Relaxed structures: RuCuAl4

A uniaxial stress strained RuCuAl4 along [001]. Positive strain is tensile. Indices refer to the conventional cell of the ordered crystal (P21/m). The atoms and the rest of the lattice relaxed, so that the only stress is the imposed one.

RuCuAl4 (P21/m), relaxed in PBEsol (Quantum ESPRESSO) (doubtful):
{"group": "P2_1/m", "cell": {"a": 4.119, "b": 5.613, "c": 8.272, "beta": 93.46}, "sites": [["Al", "4f", 0.2204, 0.5012, 0.3655], ["Al", "4f", 0.314, 0.0005, 0.8606], ["Cu", "2e", 0.2822, 0.75, 0.6118], ["Ru", "2e", 0.1779, 0.75, 0.1053]]}

RuCuAl4 (P21/m), -3% uniaxial strain along [001], relaxed in PBEsol (Quantum ESPRESSO) (doubtful):
{"group": "P2_1/m", "cell": {"a": 4.158, "b": 5.69, "c": 8.029, "beta": 93.01}, "sites": [["Al", "4f", 0.2216, 0.0018, 0.3673], ["Al", "4f", 0.311, 0.0064, 0.8607], ["Cu", "2e", 0.2812, 0.75, 0.6144], ["Ru", "2e", 0.1814, 0.75, 0.1061]]}

RuCuAl4 (P21/m), -1.5% uniaxial strain along [001], relaxed in PBEsol (Quantum ESPRESSO) (doubtful):
{"group": "P2_1/m", "cell": {"a": 4.137, "b": 5.648, "c": 8.153, "beta": 93.2}, "sites": [["Al", "4f", 0.2207, 0.0002, 0.3663], ["Al", "4f", 0.3126, 0.003, 0.8607], ["Cu", "2e", 0.2822, 0.75, 0.6129], ["Ru", "2e", 0.1797, 0.75, 0.1059]]}

RuCuAl4 (P21/m), +1.5% uniaxial strain along [001], relaxed in PBEsol (Quantum ESPRESSO) (doubtful):
{"group": "P2_1/m", "cell": {"a": 4.105, "b": 5.588, "c": 8.402, "beta": 93.74}, "sites": [["Al", "4f", 0.2216, 0.5025, 0.3647], ["Al", "4f", 0.3138, 0.5016, 0.8607], ["Cu", "2e", 0.2804, 0.75, 0.6108], ["Ru", "2e", 0.178, 0.75, 0.1049]]}

RuCuAl4 (P21/m), +3% uniaxial strain along [001], relaxed in PBEsol (Quantum ESPRESSO) (doubtful):
{"group": "P2_1/m", "cell": {"a": 4.09, "b": 5.569, "c": 8.526, "beta": 94.01}, "sites": [["Al", "4f", 0.2231, 0.5036, 0.3639], ["Al", "4f", 0.3133, 0.5031, 0.8608], ["Cu", "2e", 0.2781, 0.75, 0.6101], ["Ru", "2e", 0.1785, 0.75, 0.1045]]}

RuCuAl4 (P21/m), +3% uniaxial strain along [001], other dimensions held, relaxed in PBEsol (Quantum ESPRESSO) (doubtful):
{"group": "P2_1/m", "cell": {"a": 4.123, "b": 5.619, "c": 8.526, "beta": 93.5}, "sites": [["Al", "4f", 0.2252, 0.503, 0.3643], ["Al", "4f", 0.3085, 0.5021, 0.8622], ["Cu", "2e", 0.2768, 0.75, 0.611], ["Ru", "2e", 0.1844, 0.75, 0.1067]]}
